Relaxed structures: InBi

In InBi, one In atom in 16 was replaced by Co, As or Au. All runs used one cell of 32 atoms, in which the atoms and the lattice relaxed.

Co substituting for In in InBi (P4/nmm), 1 in 16, relaxed in PBEsol:
32
Lattice="0 9.8578 0 -9.9239 0 -0.0717 5.0369 4.9289 9.4344" pbc="T T T"
In -7.51 2.375 -0.035
In -2.654 2.526 0.04
In -5.027 4.929 0.027
In -2.654 7.331 0.04
In -7.51 7.483 -0.035
In -4.874 9.858 0.161
Bi -1 9.858 0.877
Bi -7.624 4.929 1.736
Bi -7.658 9.858 1.944
Bi -2.481 4.929 1.955
Bi -5.02 2.352 2.665
Bi -5.02 7.505 2.665
Bi -0.144 2.39 2.942
Bi -0.144 7.467 2.942
In -4.962 4.929 4.516
In 0.108 4.929 4.626
In 2.475 7.44 4.722
In -4.965 9.858 4.703
In 2.475 12.275 4.722
In -2.672 7.438 4.78
In -2.672 12.277 4.78
In -0.082 9.858 4.99
Bi 2.449 4.929 6.634
Bi -2.326 4.929 6.659
Bi 2.55 9.858 6.701
Bi -2.647 9.858 6.782
Bi -0.004 7.403 7.501
Bi -0.004 12.312 7.501
Bi -4.974 6.933 7.559
Bi -4.974 12.782 7.559
Co -3.707 4.929 8.879
In 4.909 9.858 9.245

Co substituting for In in InBi (P4/nmm), 1 in 16, relaxed in r2SCAN (doubtful: it relaxed to a cell whose proportions differ from the given one's by over 8%):
32
Lattice="0 9.626 0 -9.9016 0 -0.0885 5.0343 4.813 10.4378" pbc="T T T"
In -4.996 4.813 -0.035
In -2.71 2.364 0.055
In -2.71 7.261 0.055
In -4.829 9.626 0.208
Bi -0.91 9.626 1.069
Bi -7.531 4.813 1.662
Bi -2.472 4.813 1.814
Bi -7.474 9.626 1.804
Bi -4.914 2.355 3.238
Bi -4.914 7.271 3.238
Bi -0.085 2.368 3.455
Bi -0.085 7.257 3.455
In -4.939 4.813 5.099
In -7.399 7.273 5.071
In -7.399 11.979 5.071
In -4.939 9.626 5.211
In -0.08 4.813 5.304
In -2.588 7.263 5.283
In -2.588 11.989 5.283
In -0.054 9.626 5.424
Bi 2.458 4.813 7.019
Bi 2.507 9.626 7.135
Bi -2.584 4.813 7.245
Bi -2.583 9.626 7.241
Bi 0.004 7.208 8.525
Bi 0.004 12.043 8.525
Bi -5.089 6.819 8.59
Bi -5.089 12.433 8.59
Co -3.802 4.813 9.79
In -4.93 9.626 10.143
In -2.48 7.149 10.3
In -2.48 12.103 10.3

As substituting for In in InBi (P4/nmm), 1 in 16, relaxed in PBEsol:
{"group": "I-4m2", "cell": {"a": 9.841, "c": 19.262}, "sites": [["As", "2a", 0, 0, 0], ["Bi", "8i", 0, 0.2331, 0.9075], ["Bi", "8i", 0, 0.2496, 0.3994], ["Bi", "8i", 0, 0.2501, 0.1521], ["Bi", "8i", 0, 0.2543, 0.6498], ["In", "2b", 0, 0, 0.5], ["In", "2c", 0, 0.5, 0.25], ["In", "2d", 0, 0.5, 0.75], ["In", "4e", 0, 0, 0.2522], ["In", "4f", 0, 0.5, 0.0004], ["In", "8g", 0.2438, 0.2438, 0.5], ["In", "8h", 0.2478, 0.2522, 0.75]]}

As substituting for In in InBi (P4/nmm), 1 in 16, relaxed in r2SCAN (doubtful: it relaxed to a cell whose proportions differ from the given one's by over 8%):
{"group": "I-4m2", "cell": {"a": 9.75, "c": 21.312}, "sites": [["As", "2a", 0, 0, 0], ["Bi", "8i", 0, 0.2367, 0.9177], ["Bi", "8i", 0, 0.2477, 0.4092], ["Bi", "8i", 0, 0.2478, 0.1636], ["Bi", "8i", 0, 0.2548, 0.6597], ["In", "2b", 0, 0, 0.5], ["In", "2c", 0, 0.5, 0.25], ["In", "2d", 0, 0.5, 0.75], ["In", "4e", 0, 0, 0.2533], ["In", "4f", 0, 0.5, 0.0038], ["In", "8g", 0.2429, 0.2429, 0.5], ["In", "8h", 0.2468, 0.2532, 0.75]]}

Au substituting for In in InBi (P4/nmm), 1 in 16, relaxed in PBEsol:
{"group": "I-4m2", "cell": {"a": 9.657, "c": 19.825}, "sites": [["Au", "2a", 0, 0, 0], ["Bi", "8i", 0, 0.2386, 0.8992], ["Bi", "8i", 0, 0.2495, 0.1508], ["Bi", "8i", 0, 0.2521, 0.6501], ["Bi", "8i", 0, 0.2534, 0.4056], ["In", "2b", 0, 0, 0.5], ["In", "2c", 0, 0.5, 0.25], ["In", "2d", 0, 0.5, 0.75], ["In", "4e", 0, 0, 0.2525], ["In", "4f", 0, 0.5, 0.5072], ["In", "8g", 0.2388, 0.2388, 0], ["In", "8h", 0.2499, 0.2501, 0.75]]}

Au substituting for In in InBi (P4/nmm), 1 in 16, relaxed in r2SCAN (doubtful: it relaxed to a cell whose proportions differ from the given one's by over 8%):
{"group": "I-4m2", "cell": {"a": 9.625, "c": 21.517}, "sites": [["Au", "2a", 0, 0, 0], ["Bi", "8i", 0, 0.2382, 0.9078], ["Bi", "8i", 0, 0.2486, 0.1614], ["Bi", "8i", 0, 0.2524, 0.6599], ["Bi", "8i", 0, 0.2562, 0.4161], ["In", "2b", 0, 0, 0.5], ["In", "2c", 0, 0.5, 0.25], ["In", "2d", 0, 0.5, 0.75], ["In", "4e", 0, 0, 0.2522], ["In", "4f", 0, 0.5, 0.5093], ["In", "8g", 0.2376, 0.2376, 0], ["In", "8h", 0.2492, 0.2508, 0.75]]}
